Relaxed structures: CsMgH3

The amount of Ca in CsMgH3 was varied, by putting it in place of one Mg atom (site 1 of 2) in cells of 60 and 30 atoms. In each cell the atoms and the lattice relaxed.

CsMgH3 (R-3m), relaxed in HSE06 (VASP):
{"group": "R-3m", "cell": {"a": 6.226, "c": 22.257}, "sites": [["Cs", "3a", 0, 0, 0], ["Cs", "6c", 0, 0, 0.2138], ["H", "9e", 0, 0.5, 0], ["H", "18h", 0.0601, 0.5301, 0.2258], ["Mg", "3b", 0, 0, 0.5], ["Mg", "6c", 0, 0, 0.3793]]}

CsMgH3 (R-3m), relaxed in PBEsol (VASP):
{"group": "R-3m", "cell": {"a": 6.136, "c": 22.087}, "sites": [["Cs", "3a", 0, 0, 0], ["Cs", "6c", 0, 0, 0.214], ["H", "9e", 0, 0.5, 0], ["H", "18h", 0.0546, 0.5273, 0.226], ["Mg", "3b", 0, 0, 0.5], ["Mg", "6c", 0, 0, 0.3787]]}

Ca substituting for Mg (site 1 of 2) in CsMgH3 (R-3m), 8.33% Ca, relaxed in HSE06 (VASP):
{"group": "R-3m", "cell": {"a": 12.479, "c": 22.699}, "sites": [["Ca", "3a", 0, 0, 0], ["Cs", "3b", 0, 0, 0.5], ["Cs", "6c", 0, 0, 0.2881], ["Cs", "9d", 0, 0.5, 0.5], ["Cs", "18h", 0.0037, 0.5019, 0.283], ["H", "18g", 0, 0.2501, 0.5], ["H", "18h", 0.0708, 0.1415, 0.9298], ["H", "18h", 0.0835, 0.167, 0.1722], ["H", "18h", 0.0984, 0.1968, 0.3928], ["H", "36i", 0.0302, 0.2659, 0.2757], ["Mg", "6c", 0, 0, 0.1275], ["Mg", "9e", 0, 0.5, 0], ["Mg", "18h", 0.0014, 0.5007, 0.8809]]}

Ca substituting for Mg (site 1 of 2) in CsMgH3 (R-3m), 8.33% Ca, relaxed in PBEsol (VASP):
{"group": "R-3m", "cell": {"a": 12.285, "c": 22.5}, "sites": [["Ca", "3a", 0, 0, 0], ["Cs", "3b", 0, 0, 0.5], ["Cs", "6c", 0, 0, 0.2879], ["Cs", "9d", 0, 0.5, 0.5], ["Cs", "18h", 0.0029, 0.5014, 0.2832], ["H", "18g", 0, 0.2498, 0.5], ["H", "18h", 0.0719, 0.1439, 0.93], ["H", "18h", 0.0834, 0.1668, 0.172], ["H", "18h", 0.0969, 0.1939, 0.3929], ["H", "36i", 0.0275, 0.2646, 0.2754], ["Mg", "6c", 0, 0, 0.1279], ["Mg", "9e", 0, 0.5, 0], ["Mg", "18h", 0.0008, 0.5004, 0.8802]]}

Ca substituting for Mg (site 1 of 2) in CsMgH3 (R-3m), 8.33% Ca, relaxed in r2SCAN (VASP):
{"group": "R-3m", "cell": {"a": 12.475, "c": 22.644}, "sites": [["Ca", "3a", 0, 0, 0], ["Cs", "3b", 0, 0, 0.5], ["Cs", "6c", 0, 0, 0.2888], ["Cs", "9d", 0, 0.5, 0.5], ["Cs", "18h", 0.0028, 0.5014, 0.2839], ["H", "18g", 0, 0.2501, 0.5], ["H", "18h", 0.0707, 0.1414, 0.9298], ["H", "18h", 0.0835, 0.167, 0.1721], ["H", "18h", 0.0987, 0.1974, 0.3928], ["H", "36i", 0.0307, 0.2661, 0.2756], ["Mg", "6c", 0, 0, 0.1279], ["Mg", "9e", 0, 0.5, 0], ["Mg", "18h", 0.0012, 0.5006, 0.8807]]}

Ca substituting for Mg (site 1 of 2) in CsMgH3 (R-3m), 16.7% Ca, relaxed in HSE06 (VASP):
{"group": "R-3m", "cell": {"a": 6.246, "c": 46.357}, "sites": [["Ca", "3b", 0, 0, 0.5], ["Cs", "6c", 0, 0, 0.1363], ["Cs", "6c", 0, 0, 0.253], ["Cs", "6c", 0, 0, 0.3561], ["H", "18h", 0.0021, 0.501, 0.747], ["H", "18h", 0.0515, 0.5258, 0.1314], ["H", "18h", 0.0607, 0.5304, 0.6383], ["Mg", "3a", 0, 0, 0], ["Mg", "6c", 0, 0, 0.0578], ["Mg", "6c", 0, 0, 0.4362]]}

Ca substituting for Mg (site 1 of 2) in CsMgH3 (R-3m), 16.7% Ca, relaxed in PBEsol (VASP):
{"group": "R-3m", "cell": {"a": 6.148, "c": 45.94}, "sites": [["Ca", "3a", 0, 0, 0], ["Cs", "6c", 0, 0, 0.1439], ["Cs", "6c", 0, 0, 0.2471], ["Cs", "6c", 0, 0, 0.3633], ["H", "18h", 0.002, 0.501, 0.2471], ["H", "18h", 0.0468, 0.5234, 0.6315], ["H", "18h", 0.055, 0.5275, 0.1382], ["Mg", "3b", 0, 0, 0.5], ["Mg", "6c", 0, 0, 0.064], ["Mg", "6c", 0, 0, 0.4418]]}

Ca substituting for Mg (site 1 of 2) in CsMgH3 (R-3m), 16.7% Ca, relaxed in r2SCAN (VASP):
{"group": "R-3m", "cell": {"a": 6.243, "c": 46.212}, "sites": [["Ca", "3a", 0, 0, 0], ["Cs", "6c", 0, 0, 0.1442], ["Cs", "6c", 0, 0, 0.2469], ["Cs", "6c", 0, 0, 0.3626], ["H", "18h", 0.0019, 0.501, 0.2471], ["H", "18h", 0.0514, 0.5257, 0.6315], ["H", "18h", 0.0618, 0.5309, 0.1383], ["Mg", "3b", 0, 0, 0.5], ["Mg", "6c", 0, 0, 0.0639], ["Mg", "6c", 0, 0, 0.442]]}
